Crystal record: Hf2PdP2 (P63/mmc)

The starting structure is a calculated one from the Alexandria database (agm002305132).

r2SCAN: meta-GGA DFT (our DFT code), gave the structure
PBEsol: plane-wave DFT (our DFT code), relaxed for itself
MACE-MPA-0: machine-learned potential, relaxed for itself

Computing times, on virtual CPUs of a shared AMD EPYC server
Method | k-points | One run
r2SCAN (our DFT code) | 9×9×3 | 47 s on 1 CPU
r2SCAN (VASP) | 9×9×3 | not given
PBEsol (our DFT code) | 9×9×3 | 28 s on 1 CPU
TASK (VASP) | 9×9×3 | not given
r2SCAN+SOC (our DFT code) | 9×9×3 | 61 s on 2 CPUs
HSE06 (our DFT code) | 9×9×3 | 43 s on 8 CPUs
MACE-MPA-0 | n/a | under 1 s on 1 CPU
One run is the wall time to compute the 10-atom cell from scratch, at fixed geometry with those k-points, plus any analysis of its bands, orbitals and charges, which differs between methods.

The formation energy's elemental references include orthorhombic P. The density of states is a broadened average over interpolated bands, and can be 20% or more from the value at the Fermi level itself.

The crystal is hexagonal, P63/mmc (No. 194), with a = 3.908 Å, c = 12.799 Å. Its sites are P 2a (0, 0, 0), 2c (1/3, 2/3, 1/4); Pd 2b (0, 0, 1/4); Hf 4f (2/3, 1/3, 0.1037).

Property | r2SCAN | PBEsol | MACE-MPA-0
Formation energy (eV/atom) | −1.133 | −1.132 | −1.036
Volume per atom (Å³) | 16.93 | 16.57 | 16.87
Bulk modulus (GPa) | n/a | 172 | 182
Density of states at E_F (states/eV per atom) | 0.17 | 0.16 | n/a
Shear modulus (GPa) | n/a | 65 | 50
Debye temperature from elasticity (K) | n/a | 325 | 288
Highest phonon at Γ (cm⁻¹) | n/a | 429 | 388

It has no band gap in r2SCAN, and the states at the Fermi level are mainly Hf d. It has none in HSE06 either.

At 0 K, PBEsol finds no imaginary vibration at the zone centre, though MACE-MPA-0 finds it unstable, with imaginary vibration at the zone centre (down to 53i cm⁻¹).